Relaxed structures: TiRu2Pt2Al3

In TiRu2Pt2Al3, every Ru atom was replaced by Mo or W. Each began in the structure of TiRu2Pt2Al3, and the atoms and the lattice relaxed within its symmetry.

TiRu2Pt2Al3 (P4mm), relaxed in r2SCAN-L (VASP):
{"group": "P4mm", "cell": {"a": 3.108, "c": 11.798}, "sites": [["Al", "1a", 0, 0, 0.5074], ["Al", "1a", 0, 0, 0.7395], ["Al", "1a", 0, 0, 0.9972], ["Pt", "1b", 0.5, 0.5, 0.121], ["Pt", "1b", 0.5, 0.5, 0.8742], ["Ru", "1b", 0.5, 0.5, 0.3748], ["Ru", "1b", 0.5, 0.5, 0.6258], ["Ti", "1a", 0, 0, 0.2601]]}

TiRu2Pt2Al3 (P4mm), relaxed in HISS+SOC (our DFT code):
{"group": "P4mm", "cell": {"a": 3.077, "c": 11.697}, "sites": [["Al", "1a", 0, 0, 0.5076], ["Al", "1a", 0, 0, 0.7384], ["Al", "1a", 0, 0, 0.9973], ["Pt", "1b", 0.5, 0.5, 0.1212], ["Pt", "1b", 0.5, 0.5, 0.8755], ["Ru", "1b", 0.5, 0.5, 0.3733], ["Ru", "1b", 0.5, 0.5, 0.6268], ["Ti", "1a", 0, 0, 0.2599]]}

TiMo2Pt2Al3 (P4mm), unstable to distortion according to a learned potential, relaxed in PBEsol (our DFT code):
{"group": "P4mm", "cell": {"a": 3.212, "c": 11.533}, "sites": [["Al", "1a", 0, 0, 0.5014], ["Al", "1a", 0, 0, 0.7461], ["Al", "1a", 0, 0, 0.9989], ["Mo", "1b", 0.5, 0.5, 0.3862], ["Mo", "1b", 0.5, 0.5, 0.6157], ["Pt", "1b", 0.5, 0.5, 0.1212], ["Pt", "1b", 0.5, 0.5, 0.875], ["Ti", "1a", 0, 0, 0.2557]]}

TiMo2Pt2Al3 (P4mm), unstable to distortion according to a learned potential, relaxed in r2SCAN-L (VASP):
{"group": "P4mm", "cell": {"a": 3.244, "c": 11.55}, "sites": [["Al", "1a", 0, 0, 0.5024], ["Al", "1a", 0, 0, 0.745], ["Al", "1a", 0, 0, 0.9975], ["Mo", "1b", 0.5, 0.5, 0.3885], ["Mo", "1b", 0.5, 0.5, 0.6152], ["Pt", "1b", 0.5, 0.5, 0.1216], ["Pt", "1b", 0.5, 0.5, 0.8746], ["Ti", "1a", 0, 0, 0.2552]]}

TiMo2Pt2Al3 (P4mm), unstable to distortion according to a learned potential, relaxed in r2SCAN+SOC (our DFT code):
{"group": "P4mm", "cell": {"a": 3.239, "c": 11.502}, "sites": [["Al", "1a", 0, 0, 0.5026], ["Al", "1a", 0, 0, 0.7458], ["Al", "1a", 0, 0, 0.9976], ["Mo", "1b", 0.5, 0.5, 0.3891], ["Mo", "1b", 0.5, 0.5, 0.6143], ["Pt", "1b", 0.5, 0.5, 0.1215], ["Pt", "1b", 0.5, 0.5, 0.8749], ["Ti", "1a", 0, 0, 0.2542]]}

TiMo2Pt2Al3 (P4mm), unstable to distortion according to a learned potential, relaxed in HSE06 (our DFT code):
{"group": "P4mm", "cell": {"a": 3.25, "c": 11.411}, "sites": [["Al", "1a", 0, 0, 0.503], ["Al", "1a", 0, 0, 0.7429], ["Al", "1a", 0, 0, 0.9979], ["Mo", "1b", 0.5, 0.5, 0.3922], ["Mo", "1b", 0.5, 0.5, 0.6116], ["Pt", "1b", 0.5, 0.5, 0.1235], ["Pt", "1b", 0.5, 0.5, 0.8746], ["Ti", "1a", 0, 0, 0.2543]]}

TiMo2Pt2Al3 (P4mm), unstable to distortion according to a learned potential, relaxed in HISS+SOC (our DFT code):
{"group": "P4mm", "cell": {"a": 3.242, "c": 11.364}, "sites": [["Al", "1a", 0, 0, 0.5034], ["Al", "1a", 0, 0, 0.7421], ["Al", "1a", 0, 0, 0.9976], ["Mo", "1b", 0.5, 0.5, 0.3929], ["Mo", "1b", 0.5, 0.5, 0.6114], ["Pt", "1b", 0.5, 0.5, 0.1237], ["Pt", "1b", 0.5, 0.5, 0.8749], ["Ti", "1a", 0, 0, 0.2541]]}

TiW2Pt2Al3 (P4mm), unstable to distortion according to a learned potential, relaxed in PBEsol (our DFT code):
{"group": "P4mm", "cell": {"a": 3.226, "c": 11.498}, "sites": [["Al", "1a", 0, 0, 0.5015], ["Al", "1a", 0, 0, 0.7466], ["Al", "1a", 0, 0, 0.9988], ["Pt", "1b", 0.5, 0.5, 0.1216], ["Pt", "1b", 0.5, 0.5, 0.8751], ["Ti", "1a", 0, 0, 0.2547], ["W", "1b", 0.5, 0.5, 0.3861], ["W", "1b", 0.5, 0.5, 0.6156]]}

TiW2Pt2Al3 (P4mm), unstable to distortion according to a learned potential, relaxed in r2SCAN-L (VASP):
{"group": "P4mm", "cell": {"a": 3.254, "c": 11.527}, "sites": [["Al", "1a", 0, 0, 0.5025], ["Al", "1a", 0, 0, 0.7452], ["Al", "1a", 0, 0, 0.9975], ["Pt", "1b", 0.5, 0.5, 0.1219], ["Pt", "1b", 0.5, 0.5, 0.8749], ["Ti", "1a", 0, 0, 0.2545], ["W", "1b", 0.5, 0.5, 0.388], ["W", "1b", 0.5, 0.5, 0.6156]]}

TiW2Pt2Al3 (P4mm), unstable to distortion according to a learned potential, relaxed in r2SCAN+SOC (our DFT code):
{"group": "P4mm", "cell": {"a": 3.244, "c": 11.493}, "sites": [["Al", "1a", 0, 0, 0.5026], ["Al", "1a", 0, 0, 0.7465], ["Al", "1a", 0, 0, 0.9976], ["Pt", "1b", 0.5, 0.5, 0.1216], ["Pt", "1b", 0.5, 0.5, 0.8751], ["Ti", "1a", 0, 0, 0.2535], ["W", "1b", 0.5, 0.5, 0.3878], ["W", "1b", 0.5, 0.5, 0.6153]]}

TiW2Pt2Al3 (P4mm), unstable to distortion according to a learned potential, relaxed in HSE06 (our DFT code):
{"group": "P4mm", "cell": {"a": 3.253, "c": 11.442}, "sites": [["Al", "1a", 0, 0, 0.503], ["Al", "1a", 0, 0, 0.744], ["Al", "1a", 0, 0, 0.9982], ["Pt", "1b", 0.5, 0.5, 0.123], ["Pt", "1b", 0.5, 0.5, 0.8749], ["Ti", "1a", 0, 0, 0.2535], ["W", "1b", 0.5, 0.5, 0.3898], ["W", "1b", 0.5, 0.5, 0.6137]]}

TiW2Pt2Al3 (P4mm), unstable to distortion according to a learned potential, relaxed in HISS+SOC (our DFT code):
{"group": "P4mm", "cell": {"a": 3.242, "c": 11.414}, "sites": [["Al", "1a", 0, 0, 0.503], ["Al", "1a", 0, 0, 0.7441], ["Al", "1a", 0, 0, 0.998], ["Pt", "1b", 0.5, 0.5, 0.1228], ["Pt", "1b", 0.5, 0.5, 0.8754], ["Ti", "1a", 0, 0, 0.253], ["W", "1b", 0.5, 0.5, 0.3896], ["W", "1b", 0.5, 0.5, 0.6141]]}
